Relaxed structures: InGaAs2

One point defect at a time was put into InGaAs2: As-on-Ga antisite; In vacancy; As-on-In antisite. The perfect cell has 28 atoms. Its lattice was held, and the atoms relaxed.

A neutral As-on-Ga antisite in InGaAs2 (R3m), 28-atom cell, relaxed in r2SCAN (VASP):
{"group": "R3", "cell": {"a": 11.018, "c": 20.472}, "sites": [["As", "3a", 0, 0, 0.3542], ["As", "3a", 0, 0, 0.4763], ["As", "3a", 0, 0, 0.9869], ["As", "9b", 0.0437, 0.808, 0.6525], ["As", "9b", 0.0465, 0.8108, 0.1444], ["As", "9b", 0.1298, 0.4106, 0.9877], ["As", "9b", 0.1431, 0.4301, 0.4762], ["Ga", "9b", 0.0414, 0.809, 0.0247], ["Ga", "9b", 0.1428, 0.434, 0.3568], ["In", "3a", 0, 0, 0.8583], ["In", "9b", 0.0485, 0.8072, 0.5232], ["In", "9b", 0.1411, 0.4268, 0.8592]]}

A neutral In vacancy in InGaAs2 (R3m), 28-atom cell, relaxed in r2SCAN (VASP):
{"group": "R3", "cell": {"a": 11.018, "c": 20.472}, "sites": [["As", "3a", 0, 0, 0.1215], ["As", "3a", 0, 0, 0.6206], ["As", "9b", 0.0488, 0.8081, 0.7949], ["As", "9b", 0.0544, 0.8125, 0.2871], ["As", "9b", 0.1405, 0.4268, 0.1313], ["As", "9b", 0.1742, 0.4726, 0.6217], ["Ga", "3a", 0, 0, 0.5001], ["Ga", "9b", 0.0458, 0.8157, 0.1663], ["Ga", "9b", 0.1464, 0.4332, 0.5017], ["In", "9b", 0.0632, 0.8109, 0.665], ["In", "9b", 0.1402, 0.4165, 0.0012]]}

A neutral In vacancy in InGaAs2 (R3m), 28-atom cell, relaxed in PBEsol (VASP):
{"group": "R3", "cell": {"a": 10.994, "c": 20.427}, "sites": [["As", "3a", 0, 0, 0.1188], ["As", "3a", 0, 0, 0.6209], ["As", "9b", 0.0486, 0.8078, 0.7946], ["As", "9b", 0.0545, 0.8126, 0.2871], ["As", "9b", 0.1398, 0.4264, 0.1317], ["As", "9b", 0.1803, 0.4812, 0.6225], ["Ga", "3a", 0, 0, 0.5001], ["Ga", "9b", 0.0452, 0.8162, 0.1659], ["Ga", "9b", 0.1467, 0.4341, 0.5021], ["In", "9b", 0.0656, 0.8113, 0.6645], ["In", "9b", 0.1391, 0.415, 0.0016]]}

A neutral As-on-In antisite in InGaAs2 (R3m), 28-atom cell, spin-polarized, relaxed in r2SCAN (VASP):
{"group": "R3", "cell": {"a": 11.018, "c": 20.472}, "sites": [["As", "3a", 0, 0, 0.1348], ["As", "3a", 0, 0, 0.62], ["As", "3a", 0, 0, 0.9979], ["As", "9b", 0.0491, 0.8084, 0.7962], ["As", "9b", 0.0546, 0.813, 0.2876], ["As", "9b", 0.1425, 0.4277, 0.1304], ["As", "9b", 0.1485, 0.4375, 0.6174], ["Ga", "3a", 0, 0, 0.4998], ["Ga", "9b", 0.0484, 0.8115, 0.1682], ["Ga", "9b", 0.1449, 0.4306, 0.4972], ["In", "9b", 0.0512, 0.8098, 0.6674], ["In", "9b", 0.1469, 0.4251, 0.0015]]}

A neutral As-on-In antisite in InGaAs2 (R3m), 28-atom cell, spin-polarized, relaxed in PBEsol (VASP):
{"group": "R3", "cell": {"a": 10.994, "c": 20.427}, "sites": [["As", "3a", 0, 0, 0.1332], ["As", "3a", 0, 0, 0.6201], ["As", "3a", 0, 0, 0.9994], ["As", "9b", 0.0488, 0.8085, 0.7962], ["As", "9b", 0.0547, 0.8136, 0.2869], ["As", "9b", 0.1423, 0.4282, 0.1306], ["As", "9b", 0.1483, 0.4371, 0.6182], ["Ga", "3a", 0, 0, 0.4999], ["Ga", "9b", 0.0487, 0.8108, 0.1673], ["Ga", "9b", 0.1451, 0.4309, 0.4975], ["In", "9b", 0.0504, 0.8093, 0.6674], ["In", "9b", 0.1473, 0.4254, 0.0017]]}
